Cubic IrRhCdPb from first principles

This crystal was modelled from IrRhZnGa (F-43m) by replacing Zn by Cd, then replacing Ga by Pb.

Structure relaxed by r2SCAN in our DFT code. Relaxed separately: the hybrid HSE06 (our DFT code), PBEsol (VASP) and LDA+SOC (our DFT code).

Computing times, on virtual CPUs of a shared AMD EPYC server
Method | k-points | One run
r2SCAN (our DFT code) | 10×10×10 | 33 s on 1 CPU
r2SCAN (VASP) | 10×10×10 | not given
PBEsol (VASP) | 10×10×10 | not given
LDA+SOC (our DFT code) | 10×10×10 | 32 s on 1 CPU
OFR2 (VASP) | 10×10×10 | not given
rSCAN (GPAW) | 10×10×10 | not given
HSE06 (our DFT code) | 8×8×8 | 40 s on 4 CPUs
RPA@r2SCAN (VASP) | n/a | not given
One run is the wall time to compute the 4-atom cell from scratch, at fixed geometry with those k-points, plus any analysis of its bands, orbitals and charges, which differs between methods. The RPA's time for a cell covers about twenty starts of its program, on the primitive cell and several k-meshes, which count as one run.

A machine-learned potential finds that this structure, once disturbed, distorts and gains at least 11 meV per atom. The Fermi velocity is from interpolated bands, which at times puts it 10 to 20% too low. HSE06 tends to make a metal's bands too wide and its moments too large, so a GGA is often nearer to measurement. The density of states is a broadened average over interpolated bands, and can be 20% or more from the value at the Fermi level itself.

The crystal is cubic (F-43m). Its primitive cell in POSCAR format:
IrRhCdPb
1.0
-3.2628 -2.3071 -2.3071
0 -4.6143 0
-3.2628 -2.3071 2.3071
Cd Pb Rh Ir
1 1 1 1
Direct
0.75 0.75 0.75
0.25 0.25 0.25
0 0 0
0.5 0.5 0.5

At 0 K, r2SCAN finds no imaginary vibration at the zone centre, though PBEsol finds it unstable against strain. In r2SCAN it is unstable against its elements. The RPA's numerical error is about 5 meV per atom in a crystal with a clear gap and 15 in one without, or at times three times that, so it doesn't resolve smaller differences. In RPA@r2SCAN (VASP), at the r2SCAN geometry, this crystal's formation energy from the elements is 0.061 eV/atom.

Property | r2SCAN | HSE06 | PBEsol | LDA+SOC
Formation energy (eV/atom) | 0.107 | 0.000 | 0.162 | 0.171
Volume per atom (Å³) | 17.37 | 17.15 | 17.12 | 16.62
Density of states at E_F (states/eV per atom) | 0.66 | 0.49 | 0.68 | 0.67
Highest phonon at Γ (cm⁻¹) | 158 | 163 | 164 | 167
Mean Fermi velocity (10⁵ m/s) | 3.6 | 4.4 | 3.6 | 3.7

It has no band gap in r2SCAN, and the states at the Fermi level are mainly Rh d and Ir d. It has none in HSE06 either.